Relaxed structures: B6P5N

In B6P5N, one B atom in 24 (site 4 of 4) was replaced by Si, Ge or Hg. All runs used one cell of 48 atoms, in which the atoms and the lattice relaxed.

B6P5N (Cm), relaxed in PBEsol (VASP):
{"group": "Cm", "cell": {"a": 5.358, "b": 9.295, "c": 5.354, "beta": 109.21}, "sites": [["B", "2a", 0.1194, 0, 0.4833], ["B", "2a", 0.1836, 0.5, 0.0492], ["B", "4b", 0.1666, 0.169, 0.9943], ["B", "4b", 0.182, 0.3583, 0.4888], ["N", "2a", 0.2908, 0.5, 0.3775], ["P", "2a", 0.2922, 0, 0.8758], ["P", "4b", 0.2902, 0.1684, 0.3724], ["P", "4b", 0.2932, 0.34, 0.8766]]}

Si substituting for B (site 4 of 4) in B6P5N (Cm), 1 in 24, relaxed in r2SCAN (VASP):
48
Lattice="-6.5916 4.4207 -2.21 -6.5916 -2.21 4.4207 2.2063 2.2388 8.8695" pbc="T T T"
B -0.047 0.003 0.047
P -3.306 1.111 1.128
P -5.484 3.323 1.113
N -9.79 3.425 1.215
B -8.861 2.38 2.101
B -6.639 0.047 2.214
B -4.414 2.216 2.241
B -2.27 -0.109 2.38
B -6.459 4.563 2.353
P -9.898 1.129 3.321
P -1.087 1.158 3.332
P -3.285 3.354 3.271
N -5.471 5.532 3.322
P -5.492 1.069 3.352
P -7.678 3.332 3.368
B -4.518 4.558 4.25
B -4.263 -0.07 4.351
B -11.006 2.241 4.427
B -2.212 2.255 4.436
B -8.665 0.118 4.538
B -6.701 2.043 4.575
P -5.492 -1.068 5.49
N -7.677 1.078 5.499
P -5.495 3.333 5.528
P -3.279 1.141 5.561
P -9.877 3.271 5.564
P -1.094 3.287 5.577
B -6.701 0.155 6.464
B -8.647 2.037 6.457
B 0.136 2.092 6.512
B -6.583 4.469 6.632
B -2.212 0.015 6.676
B -4.258 2.366 6.786
B -2.304 4.262 6.825
P -7.609 3.219 7.639
P -1.094 1.157 7.708
P -5.495 1.108 7.753
N -3.271 3.343 7.764
P -5.5 5.508 7.816
B -2.304 2.405 8.682
B -4.257 4.324 8.745
B -6.583 2.211 8.889
B -4.518 -0.171 8.979
Si -8.619 4.594 9.014
P -3.397 1.223 9.868
P -5.5 3.396 9.928
P -9.989 3.237 10.064
P -5.487 1.122 12.173

Si substituting for B (site 4 of 4) in B6P5N (Cm), 1 in 24, relaxed in PBEsol (VASP):
48
Lattice="-6.564 4.4057 -2.2079 -6.564 -2.2079 4.4057 2.2028 2.2319 8.8455" pbc="T T T"
B -0.051 0.004 0.05
P -3.29 1.102 1.124
P -5.465 3.31 1.106
N -9.74 3.423 1.219
B -8.828 2.382 2.085
B -6.616 0.047 2.205
B -4.397 2.207 2.234
B -2.264 -0.116 2.385
B -6.423 4.556 2.352
P -9.854 1.12 3.303
P -5.467 1.06 3.344
P -1.074 1.156 3.319
P -3.269 3.347 3.257
N -5.447 5.514 3.31
P -7.638 3.316 3.357
B -4.502 4.549 4.225
B -4.23 -0.081 4.328
B -10.961 2.23 4.408
B -2.202 2.251 4.422
B -8.623 0.119 4.528
B -6.676 2.023 4.568
P -5.467 -1.065 5.469
N -7.645 1.067 5.476
P -3.267 1.138 5.547
P -9.833 3.253 5.548
P -5.465 3.318 5.507
P -1.085 3.275 5.566
B -6.676 0.159 6.432
B -8.6 2.013 6.422
B 0.15 2.074 6.483
B -6.553 4.456 6.609
B -2.202 0.012 6.66
B -4.227 2.369 6.778
B -2.294 4.241 6.812
P -7.572 3.194 7.603
P -5.465 1.098 7.727
P -1.085 1.157 7.684
N -3.254 3.333 7.742
P -5.473 5.486 7.799
B -2.294 2.403 8.65
B -4.222 4.298 8.707
B -6.553 2.2 8.865
B -4.502 -0.184 8.958
Si -8.578 4.577 8.986
P -3.385 1.221 9.827
P -5.473 3.39 9.895
P -9.949 3.21 10.035
P -5.464 1.111 12.133

Ge substituting for B (site 4 of 4) in B6P5N (Cm), 1 in 24, relaxed in r2SCAN (VASP):
48
Lattice="-6.6143 4.4106 -2.2203 -6.6143 -2.2203 4.4106 2.2357 2.2526 8.8835" pbc="T T T"
B -0.057 0.001 0.052
P -3.317 1.098 1.13
P -5.494 3.318 1.108
N -9.751 3.49 1.279
B -8.875 2.407 2.104
B -6.671 0.042 2.201
B -4.423 2.211 2.237
B -6.47 4.56 2.35
B -2.261 -0.096 2.417
P -9.932 1.12 3.298
P -5.5 1.054 3.344
P -1.068 1.172 3.333
P -3.286 3.349 3.267
N -5.483 5.527 3.317
P -7.683 3.323 3.372
B -4.533 4.543 4.246
B -4.241 -0.062 4.359
B -11.037 2.227 4.411
B -2.203 2.263 4.439
B -8.7 0.096 4.516
B -6.716 2.026 4.57
P -5.5 -1.077 5.475
N -7.703 1.054 5.474
P -9.9 3.257 5.55
P -5.503 3.321 5.522
P -3.271 1.153 5.573
P -1.082 3.298 5.58
P -3.444 5.406 5.664
B -6.716 0.149 6.446
B -8.66 2.013 6.434
B 0.148 2.098 6.519
B -6.585 4.465 6.63
B -2.203 0.018 6.684
B -4.252 2.372 6.793
B -2.302 4.269 6.829
P -7.597 3.168 7.589
P -5.503 1.101 7.742
P -1.082 1.16 7.719
N -3.262 3.352 7.772
P -5.506 5.511 7.831
B -2.302 2.409 8.689
B -4.249 4.331 8.752
B -6.585 2.209 8.885
B -4.533 -0.174 8.964
Ge -8.661 4.567 8.988
P -3.444 1.244 9.827
P -5.506 3.411 9.931
P -5.486 1.118 12.17

Ge substituting for B (site 4 of 4) in B6P5N (Cm), 1 in 24, relaxed in PBEsol (VASP):
48
Lattice="-6.5873 4.3964 -2.2152 -6.5873 -2.2152 4.3964 2.2297 2.2487 8.8602" pbc="T T T"
B -0.06 0.002 0.055
P -3.301 1.089 1.126
P -5.477 3.307 1.103
N -9.704 3.488 1.284
B -8.842 2.408 2.092
B -6.647 0.044 2.194
B -4.406 2.203 2.231
B -2.255 -0.101 2.419
B -6.435 4.555 2.351
P -5.477 1.048 3.338
P -9.889 1.115 3.282
P -1.057 1.173 3.322
P -3.27 3.344 3.254
N -5.46 5.511 3.307
P -7.644 3.311 3.365
B -4.519 4.537 4.223
B -4.214 -0.067 4.341
B -10.994 2.22 4.396
B -2.195 2.261 4.426
B -8.659 0.099 4.506
B -6.693 2.009 4.565
P -5.477 -1.07 5.456
N -7.673 1.044 5.451
P -9.858 3.243 5.537
P -5.475 3.31 5.505
P -3.262 1.154 5.562
P -1.075 3.289 5.571
P -3.434 5.383 5.652
B -6.693 0.157 6.417
B -8.615 1.991 6.399
B 0.16 2.083 6.491
B -6.556 4.456 6.611
B -2.195 0.018 6.668
B -4.223 2.381 6.789
B -2.293 4.252 6.818
P -7.563 3.148 7.556
P -5.475 1.097 7.717
P -1.075 1.163 7.696
N -3.248 3.346 7.753
P -5.482 5.494 7.817
B -2.293 2.41 8.659
B -4.217 4.311 8.718
B -4.519 -0.185 8.945
B -6.556 2.203 8.864
Ge -8.616 4.557 8.965
P -3.434 1.244 9.79
P -5.482 3.409 9.901
P -5.467 1.113 12.132

Hg substituting for B (site 4 of 4) in B6P5N (Cm), 1 in 24, spin-polarized, relaxed in r2SCAN (VASP):
48
Lattice="-6.6135 4.434 -2.2477 -6.6135 -2.2477 4.434 2.2472 2.2525 8.9342" pbc="T T T"
B -0.056 -0.012 0.053
P -3.319 1.093 1.132
P -5.49 3.334 1.107
N -9.671 3.593 1.366
B -8.874 2.449 2.113
B -6.67 0.032 2.195
B -4.42 2.215 2.237
B -6.457 4.582 2.355
B -2.26 -0.094 2.469
P -9.932 1.111 3.3
P -1.044 1.192 3.347
P -3.28 3.354 3.276
N -5.471 5.553 3.325
P -5.489 1.046 3.353
P -7.657 3.327 3.398
B -4.536 4.541 4.266
B -4.212 -0.063 4.392
B -11.033 2.216 4.422
B -8.704 0.067 4.521
B -2.194 2.269 4.459
B -6.708 2.01 4.59
P -5.489 -1.101 5.5
N -7.705 1.017 5.471
P -5.499 3.309 5.544
P -3.264 1.171 5.625
P -9.894 3.255 5.561
P -1.077 3.306 5.611
P -3.471 5.34 5.732
B -8.649 1.974 6.429
B -6.708 0.135 6.465
B 0.158 2.098 6.552
B -2.194 0.004 6.723
B -6.586 4.48 6.658
B -4.236 2.385 6.84
B -2.318 4.267 6.869
P -7.537 3.082 7.536
P -5.499 1.089 7.764
P -1.077 1.156 7.76
N -3.252 3.362 7.816
P -5.504 5.531 7.88
B -2.318 2.415 8.722
B -4.242 4.342 8.797
B -6.586 2.204 8.935
B -4.536 -0.188 8.995
Hg -8.677 4.568 9.023
P -3.471 1.278 9.794
P -5.504 3.426 9.986
P -5.463 1.09 12.226

Hg substituting for B (site 4 of 4) in B6P5N (Cm), 1 in 24, spin-polarized, relaxed in PBEsol (VASP):
48
Lattice="-6.5934 4.4196 -2.2338 -6.5934 -2.2338 4.4196 2.2338 2.2457 8.899" pbc="T T T"
B -0.061 -0.009 0.056
P -3.307 1.087 1.131
P -5.48 3.324 1.107
N -9.646 3.591 1.374
B -8.855 2.448 2.105
B -6.654 0.04 2.192
B -4.41 2.208 2.233
B -6.436 4.576 2.358
B -2.262 -0.096 2.464
P -5.474 1.045 3.35
P -9.901 1.115 3.288
P -1.039 1.193 3.333
P -3.27 3.352 3.261
N -5.462 5.534 3.316
P -7.633 3.317 3.394
B -4.531 4.536 4.236
B -4.199 -0.062 4.374
B -11.003 2.217 4.41
B -2.194 2.265 4.442
B -8.674 0.076 4.512
B -6.695 1.997 4.585
N -7.684 1.012 5.448
P -5.474 -1.086 5.481
P -5.48 3.303 5.526
P -3.263 1.176 5.611
P -9.863 3.245 5.554
P -1.077 3.296 5.596
P -3.482 5.322 5.715
B -6.695 0.15 6.433
B -8.613 1.958 6.394
B 0.161 2.081 6.517
B -6.564 4.471 6.633
B -2.194 0.007 6.701
B -4.218 2.397 6.832
B -2.313 4.254 6.849
P -7.517 3.07 7.506
P -5.48 1.09 7.739
P -1.077 1.16 7.731
N -3.251 3.359 7.795
P -5.497 5.513 7.862
B -2.313 2.414 8.689
B -4.224 4.323 8.759
B -6.564 2.197 8.906
B -4.531 -0.199 8.971
Hg -8.64 4.552 8.987
P -3.482 1.279 9.758
P -5.497 3.427 9.949
P -5.461 1.091 12.18
